Relaxed structures: HfSe2

In HfSe2, one Se atom in 18 was replaced by N, P or Cl. All runs used one cell of 27 atoms, in which the atoms and the lattice relaxed.

HfSe2 (P-3m1), relaxed in PBE+D3(BJ) (VASP):
{"group": "P-3m1", "cell": {"a": 3.722, "c": 6.128}, "sites": [["Hf", "1a", 0, 0, 0], ["Se", "2d", "1/3", "2/3", 0.2579]]}

N substituting for Se in HfSe2 (P-3m1), 1 in 18, relaxed in PBE+D3(BJ) (VASP):
{"group": "R3m", "cell": {"a": 11.06, "c": 18.301}, "sites": [["Hf", "9b", 0.2007, 0.1004, 0.4394], ["Hf", "9b", 0.2204, 0.1102, 0.111], ["Hf", "9b", 0.2213, 0.4427, 0.442], ["N", "3a", 0, 0, 0.402], ["Se", "3a", 0, 0, 0.0218], ["Se", "3a", 0, 0, 0.6888], ["Se", "9b", 0.1049, 0.5524, 0.1995], ["Se", "9b", 0.1072, 0.5536, 0.8622], ["Se", "9b", 0.111, 0.2221, 0.8629], ["Se", "18c", 0.003, 0.3353, 0.0227]]}

P substituting for Se in HfSe2 (P-3m1), 1 in 18, relaxed in PBE+D3(BJ) (VASP):
{"group": "R3m", "cell": {"a": 11.105, "c": 18.211}, "sites": [["Hf", "9b", 0.2151, 0.1076, 0.4416], ["Hf", "9b", 0.2216, 0.1108, 0.1122], ["Hf", "9b", 0.2218, 0.4436, 0.4441], ["P", "3a", 0, 0, 0.3621], ["Se", "3a", 0, 0, 0.0244], ["Se", "3a", 0, 0, 0.6905], ["Se", "9b", 0.1093, 0.5547, 0.1986], ["Se", "9b", 0.1096, 0.5548, 0.8652], ["Se", "9b", 0.1109, 0.2218, 0.8651], ["Se", "18c", 0.0001, 0.3343, 0.3571]]}

Cl substituting for Se in HfSe2 (P-3m1), 1 in 18, relaxed in PBE+D3(BJ) (VASP):
{"group": "R3m", "cell": {"a": 11.099, "c": 18.437}, "sites": [["Cl", "3a", 0, 0, 0.0336], ["Hf", "9b", 0.2175, 0.4351, 0.7815], ["Hf", "9b", 0.2215, 0.1107, 0.4444], ["Hf", "9b", 0.2216, 0.4431, 0.4411], ["Se", "3a", 0, 0, 0.3575], ["Se", "3a", 0, 0, 0.6891], ["Se", "9b", 0.1091, 0.2182, 0.8643], ["Se", "9b", 0.1097, 0.5549, 0.1967], ["Se", "9b", 0.1104, 0.2208, 0.1972], ["Se", "18c", 0.0036, 0.3364, 0.6907]]}
